Computed properties of MgNiPdAl (I4/mmm)

MgNiPdAl was built from MgNi2Al (P4/mmm) by replacing 50% of the Ni by Pd in an ordered pattern.

Structure relaxed by r2SCAN in our DFT code. Relaxed separately: the hybrid HSE06 (our DFT code), PBEsol (our DFT code) and the machine-learned potential PET-OMat-S.

Computing times, on virtual CPUs of a shared AMD EPYC server
Method | k-points | One run
r2SCAN (our DFT code) | 9×9×9 | 67 s on 1 CPU
r2SCAN (VASP) | 9×9×9 | not given
PBEsol (our DFT code) | 9×9×9 | 33 s on 1 CPU
LAK (VASP) | 9×9×9 | not given
TM (VASP) | 9×9×9 | not given
HSE06 (our DFT code) | 7×7×7 | 42 s on 6 CPUs
PET-OMat-S | n/a | under 1 s on 1 CPU
PBEsol+DMFT (w2dynamics) | 10×10×10 | not given
One run is the wall time to compute the 8-atom cell from scratch, at fixed geometry with those k-points, plus any analysis of its bands, orbitals and charges, which differs between methods. DMFT's k-points and times are for primitive cells, which can have fewer atoms, and one run covers its bands and all the iterations of its loop.

The properties listed below are for a state with no moment on Ni. HSE06 tends to make a metal's bands too wide and its moments too large, so a GGA is often nearer to measurement. The density of states is a broadened average over interpolated bands, and can be 20% or more from the value at the Fermi level itself.

{"space_group": "I4/mmm (No. 139)", "abc_angstrom": [4.179, 4.179, 12.783], "angles": [90, 90, 90], "sites": [["Mg", "4c", 0, 0.5, 0], ["Al", "4d", 0, 0.5, 0.25], ["Pd", "4e", 0, 0, 0.1343], ["Ni", "4e", 0, 0, 0.3586]]}

Property | Method and value
Formation energy (eV/atom) | r2SCAN gives −0.603, HSE06 gives −0.705, PBEsol gives −0.607, PET-OMat-S gives −0.615
Volume per atom (Å³) | r2SCAN gives 13.95, HSE06 gives 14.02, PBEsol gives 13.87, PET-OMat-S gives 14.30
Bulk modulus (GPa) | PBEsol gives 123, PET-OMat-S gives 111
Density of states within 0.4 eV of E_F (states/eV per atom) | r2SCAN gives 0.42, HSE06 gives 0.34, PBEsol gives 0.44
Shear modulus (GPa) | PBEsol gives 44, PET-OMat-S gives 39
Debye temperature from elasticity (K) | PBEsol gives 361, PET-OMat-S gives 343

It has no band gap in r2SCAN. It has none in HSE06 either. The force field EAM has no result, as it relaxes the crystal to another structure. Dynamical mean-field theory (PBEsol+DMFT in w2dynamics; U = 8.5 eV and J = 0.93 eV on Ni d) describes the paramagnet at 600 K. Such results depend on U and J. The paramagnet is a Fermi liquid. It has a mass enhancement of 1.1 and no large unscreened d moment.

At 0 K, r2SCAN finds no imaginary vibration at the zone centre. Its r2SCAN energy of mixing from MgNi2Al and MgPd2Al in the P4/mmm structure is +26 meV/atom.